Sn2MoSiO6 (R3)

Sn2MoSiO6 was modelled from Sn2HfSiO6 (R3; itself made from SnHfO3 by substitution) by replacing Hf by Mo.

r2SCAN+rVV10: meta-GGA DFT (our DFT code), gave the structure
rVV10: plane-wave DFT (our DFT code), relaxed for itself
PBEsol+SOC: plane-wave DFT (VASP), at the r2SCAN+rVV10 geometry

Computing times, on virtual CPUs of a shared AMD EPYC server
Method | k-points | One run
r2SCAN+rVV10 (our DFT code) | 7×7×7 | 2.3 min on 2 CPUs
rVV10 (our DFT code) | 7×7×7 | 2 min on 1 CPU
PBEsol+SOC (VASP) | 7×7×7 | not given
LAK (VASP) | 7×7×7 | not given
SCAN+rVV10 (VASP) | 7×7×7 | not given
One run is the wall time to compute the 10-atom cell from scratch, at fixed geometry with those k-points, plus any analysis of its bands, orbitals and charges, which differs between methods.

r2SCAN+rVV10 often misses the gap of magnetic compounds like this one. Bulk Sn2MoSiO6 was computed with parallel spins. At its relaxed geometry under rVV10, the lower of two antiparallel starts ends within 15 meV per magnetic atom, so the true order is left open.

Formation energy (eV/atom): r2SCAN+rVV10 gives −1.962, rVV10 gives −1.898
Spin moment per atom (μB): r2SCAN+rVV10 gives 0.20, rVV10 gives 0.20, PBEsol+SOC gives 0.20
Volume per atom (Å³): r2SCAN+rVV10 gives 14.69, rVV10 gives 15.19
Bulk modulus (GPa): rVV10 gives 46

It has no band gap in r2SCAN+rVV10, and the states at the Fermi level are mainly Mo d and O p. The hybrid HSE06 in our DFT code has no result, as its electronic state failed the program's own checks. The hybrid HSE06 in the program VASP has no result, as it failed a test of convergence.

At 0 K, r2SCAN+rVV10 finds it unstable, with imaginary vibration at the zone centre (down to 971i cm⁻¹), though rVV10 finds no imaginary vibration at the zone centre.

The crystal is trigonal (R3). Its primitive cell in extended XYZ format, in Å:
10
Lattice="-2.5023 4.3341 0 2.5023 4.3341 0 0 -2.8894 -6.7736" pbc="T T T"
O 0.707 1.592 -5.763
O -1.477 2.926 -5.763
O -1.022 1.488 -1.015
O 0.77 4.15 -5.763
O 1.725 2.705 -1.015
O -0.703 4.475 -1.015
Si 0 5.779 -0.004
Sn 0 5.779 -4.608
Sn 0 0 -2.159
Mo 0 0 -6.765